Relaxed structures: Pb3S2Se

A uniaxial stress strained Pb3S2Se along [11-20]. Positive strain is tensile. Indices refer to the conventional cell of the ordered crystal (P-3m1). On the cubic axes of the simpler crystal in which S and Se aren't told apart, [11-20] is of the type <110>. The atoms and the rest of the lattice relaxed, so that the only stress is the imposed one.

Pb3S2Se (P-3m1), -0.75% uniaxial strain along [11-20], relaxed in PBEsol (VASP):
{"group": "C2/m", "cell": {"a": 7.32, "b": 4.186, "c": 20.755, "beta": 90.24}, "sites": [["Pb", "2a", 0, 0, 0], ["Pb", "2c", 0, 0, 0.5], ["Pb", "4i", 0.1663, 0.5, 0.6751], ["Pb", "4i", 0.1669, 0.5, 0.1626], ["S", "4i", 0.0001, 0, 0.244], ["S", "4i", 0.1666, 0.5, 0.9186], ["Se", "4i", 0.1668, 0.5, 0.4126]]}

Pb3S2Se (P-3m1), +0.75% uniaxial strain along [11-20], relaxed in PBEsol (VASP):
{"group": "C2/m", "cell": {"a": 7.296, "b": 4.25, "c": 20.624, "beta": 90.22}, "sites": [["Pb", "2a", 0, 0, 0], ["Pb", "2c", 0, 0, 0.5], ["Pb", "4i", 0.1665, 0.5, 0.8374], ["Pb", "4i", 0.1671, 0.5, 0.3249], ["S", "4i", 0.0001, 0, 0.2439], ["S", "4i", 0.1667, 0.5, 0.0813], ["Se", "4i", 0.1666, 0.5, 0.5875]]}

Pb3S2Se (P-3m1), +1.5% uniaxial strain along [11-20], relaxed in PBEsol (VASP):
{"group": "C2/m", "cell": {"a": 7.283, "b": 4.281, "c": 20.559, "beta": 90.44}, "sites": [["Pb", "2a", 0, 0, 0], ["Pb", "2c", 0, 0, 0.5], ["Pb", "4i", 0.1663, 0.5, 0.8375], ["Pb", "4i", 0.1675, 0.5, 0.3248], ["S", "4i", 0.0003, 0, 0.2439], ["S", "4i", 0.1668, 0.5, 0.0813], ["Se", "4i", 0.1664, 0.5, 0.5875]]}

Pb3S2Se (P-3m1), +1.5% uniaxial strain along [11-20], other dimensions held, relaxed in PBEsol (VASP):
{"group": "C2/m", "cell": {"a": 7.306, "b": 4.281, "c": 20.695, "beta": 90.0}, "sites": [["Pb", "2a", 0, 0, 0], ["Pb", "2c", 0, 0, 0.5], ["Pb", "4i", 0.1663, 0.5, 0.1626], ["Pb", "4i", 0.1675, 0.5, 0.6751], ["S", "4i", 0.0003, 0, 0.756], ["S", "4i", 0.1668, 0.5, 0.9186], ["Se", "4i", 0.1664, 0.5, 0.4126]]}
